Relaxed structures: ZrSnSe4

Biaxial strain was applied to ZrSnSe4 in the (0001) plane. Positive strain is tensile. The atoms and the rest of the lattice relaxed, so that the only stress is the imposed one.

ZrSnSe4 (P-3m1), relaxed in PBE+D3(BJ) (GPAW):
{"group": "P-3m1", "cell": {"a": 3.782, "c": 24.106}, "sites": [["Se", "2d", "1/3", "2/3", 0.1924], ["Se", "2d", "1/3", "2/3", 0.4411], ["Se", "2d", "1/3", "2/3", 0.6895], ["Se", "2d", "1/3", "2/3", 0.941], ["Sn", "2c", 0, 0, 0.1257], ["Zr", "2c", 0, 0, 0.3759]]}

ZrSnSe4 (P-3m1), -2.4% biaxial strain in the (0001) plane, relaxed in PBE+D3(BJ) (GPAW):
{"group": "P-3m1", "cell": {"a": 3.692, "c": 24.467}, "sites": [["Se", "2d", "1/3", "2/3", 0.1936], ["Se", "2d", "1/3", "2/3", 0.4425], ["Se", "2d", "1/3", "2/3", 0.6897], ["Se", "2d", "1/3", "2/3", 0.9403], ["Sn", "2c", 0, 0, 0.1267], ["Zr", "2c", 0, 0, 0.3765]]}

ZrSnSe4 (P-3m1), -1.2% biaxial strain in the (0001) plane, relaxed in PBE+D3(BJ) (GPAW):
{"group": "P-3m1", "cell": {"a": 3.737, "c": 24.284}, "sites": [["Se", "2d", "1/3", "2/3", 0.1929], ["Se", "2d", "1/3", "2/3", 0.4418], ["Se", "2d", "1/3", "2/3", 0.6896], ["Se", "2d", "1/3", "2/3", 0.9407], ["Sn", "2c", 0, 0, 0.1262], ["Zr", "2c", 0, 0, 0.3761]]}

ZrSnSe4 (P-3m1), +1.2% biaxial strain in the (0001) plane, relaxed in PBE+D3(BJ) (GPAW):
{"group": "P-3m1", "cell": {"a": 3.828, "c": 23.903}, "sites": [["Se", "2d", "1/3", "2/3", 0.1917], ["Se", "2d", "1/3", "2/3", 0.4404], ["Se", "2d", "1/3", "2/3", 0.6896], ["Se", "2d", "1/3", "2/3", 0.9416], ["Sn", "2c", 0, 0, 0.1251], ["Zr", "2c", 0, 0, 0.3755]]}

ZrSnSe4 (P-3m1), +2.4% biaxial strain in the (0001) plane, relaxed in PBE+D3(BJ) (GPAW):
{"group": "P-3m1", "cell": {"a": 3.873, "c": 23.674}, "sites": [["Se", "2d", "1/3", "2/3", 0.1907], ["Se", "2d", "1/3", "2/3", 0.4396], ["Se", "2d", "1/3", "2/3", 0.6898], ["Se", "2d", "1/3", "2/3", 0.9426], ["Sn", "2c", 0, 0, 0.1241], ["Zr", "2c", 0, 0, 0.375]]}

ZrSnSe4 (P-3m1), +2.4% biaxial strain in the (0001) plane, other dimensions held, relaxed in PBE+D3(BJ) (GPAW):
{"group": "P-3m1", "cell": {"a": 3.873, "c": 24.106}, "sites": [["Se", "2d", "1/3", "2/3", 0.1904], ["Se", "2d", "1/3", "2/3", 0.439], ["Se", "2d", "1/3", "2/3", 0.6884], ["Se", "2d", "1/3", "2/3", 0.9409], ["Sn", "2c", 0, 0, 0.1248], ["Zr", "2c", 0, 0, 0.3754]]}
